Computed properties of LiAgO2 (C2/c)

LiAgO2 was derived from KAgO2 (C2/c) by replacing K by Li.

Method
The geometry is from HSE06 (our DFT code, 420 eV cutoff) under symmetry constraints. Values from r2SCAN (our DFT code) and the hybrid HSEsol+SOC (our DFT code) follow a separate relaxation.

Computing times, on virtual CPUs of a shared AMD EPYC server
Method | k-points | One run
HSE06 (our DFT code) | 5×5×5 | 51 s on 2 CPUs
r2SCAN (our DFT code) | 5×5×5 | 35 s on 1 CPU
r2SCAN+D4 (our DFT code) | 5×5×5 | 55 s on 1 CPU
HSEsol+SOC (our DFT code) | 4×4×4 | 3.4 min on 2 CPUs
G0W0@r2SCAN (VASP) | 4×4×3 | not given
evGW0@r2SCAN (VASP) | 3×3×2 | not given
One run is the wall time to compute the 8-atom cell from scratch, at fixed geometry with those k-points, plus any analysis of its bands, orbitals and charges, which differs between methods. Semilocal runs correct the energies, forces and stresses of HSEsol+SOC (our DFT code) for a coarse k-mesh, and a single run's time leaves them out.

The cell's proportions changed by 44% as it relaxed. A machine-learned potential finds that this structure, once disturbed, distorts and gains at least 55 meV per atom. HSEsol is HSE06's screened hybrid on PBEsol in place of PBE.

Structure
The crystal is monoclinic (C2/c). Its primitive cell in extended XYZ format, in Å:
8
Lattice="-4.1501 -0.2605 0.0474 0.7477 -4.0905 0.0474 0.9198 1.1763 5.5302" pbc="T T T"
O 0.345 -0.416 4.484
O -2.827 -2.759 1.141
O -1.536 -2.821 3.906
O -0.947 -0.354 1.719
Li -1.524 -0.893 4.195
Li -0.959 -2.282 1.43
Ag 0.46 0.588 2.765
Ag 0 0 0

Stability
At 0 K, HSE06 finds no imaginary vibration at the zone centre, though PBEsol in our DFT code finds it unstable against strain.

Properties
Property | Method and value
Band gap (eV) | HSE06 gives 2.57, r2SCAN gives 1.22, HSEsol+SOC gives 2.57
Formation energy (eV/atom) | HSE06 gives −0.577, r2SCAN gives −0.796
Volume per atom (Å³) | HSE06 gives 11.92, r2SCAN gives 11.60, HSEsol+SOC gives 11.40
Harmonic-mean electron mass (m_e) | r2SCAN gives 1.073, HSEsol+SOC gives 1.005
Harmonic-mean hole mass (m_e) | r2SCAN gives 1.71, HSEsol+SOC gives 1.70

In HSE06 the gap is indirect. The self-consistent evGW0@r2SCAN in the program VASP gives a band gap of 2.95 eV. The machine-learned potential SevenNet-l3i5 disagrees on the volume per atom, giving 12.81 Å³.